CrFeHgZn (P4mm)

The starting structure is that of MnZn (Pm-3m), with Mn replaced by equal parts of Cr and Fe and half of the Zn replaced by Hg in one ordered arrangement.

How was it computed?
Structure relaxed by PBEsol in the program GPAW. Also run on that structure: MS2 (VASP). Relaxed separately: the machine-learned potential SevenNet-0.

Computing times, on virtual CPUs of a shared server
Method | k-points | One run
PBEsol (GPAW) | 11×11×6 | 3 min on 4 CPUs
MS2 (VASP) | 11×11×6 | not given
SevenNet-0 | n/a | under 1 s on 1 CPU
One run is the wall time to compute the 4-atom cell from scratch, at fixed geometry with those k-points, plus any analysis of its bands, orbitals and charges, which differs between methods.

A machine-learned potential finds that this structure, once disturbed, distorts and gains at least 15 meV per atom. The density of states is a broadened average over interpolated bands, and can be 20% or more from the value at the Fermi level itself. The Fermi velocity is from interpolated bands, which at times puts it 10 to 20% too low. Bulk CrFeHgZn was computed with parallel spins. At its relaxed geometry under PBEsol, the lower of two antiparallel starts ends about 105 meV per magnetic atom lower, so the moment, gap and stability given are not the ground state's.

Where are the atoms?
{"space_group": "P4mm (No. 99)", "abc_angstrom": [3.102, 3.102, 6.102], "angles": [90, 90, 90], "sites": [["Cr", "1a", 0, 0, 0.9725], ["Fe", "1a", 0, 0, 0.5311], ["Zn", "1b", 0.5, 0.5, 0.7409], ["Hg", "1b", 0.5, 0.5, 0.2555]]}

What does the calculation predict?
Property | Method and value
Formation energy (eV/atom) | SevenNet-0 gives 0.286
Spin moment per atom (μB) | PBEsol gives 1.39, MS2 gives 1.40
Volume per atom (Å³) | PBEsol gives 14.68, SevenNet-0 gives 14.73
Bulk modulus (GPa) | SevenNet-0 gives 118
Density of states at E_F (states/eV per atom) | PBEsol gives 0.82, MS2 gives 0.46
Mean Fermi velocity (10⁵ m/s) | PBEsol gives 2.0, MS2 gives 4.4

It has no band gap in PBEsol, and the states at the Fermi level are mainly Fe d and Cr d. RPBE in the program VASP disagrees on the volume per atom, giving 16.39 Å³.

What is known of its stability?
At 0 K, SevenNet-0 finds it unstable, with imaginary vibration in a supercell of 16 atoms (down to 73i cm⁻¹).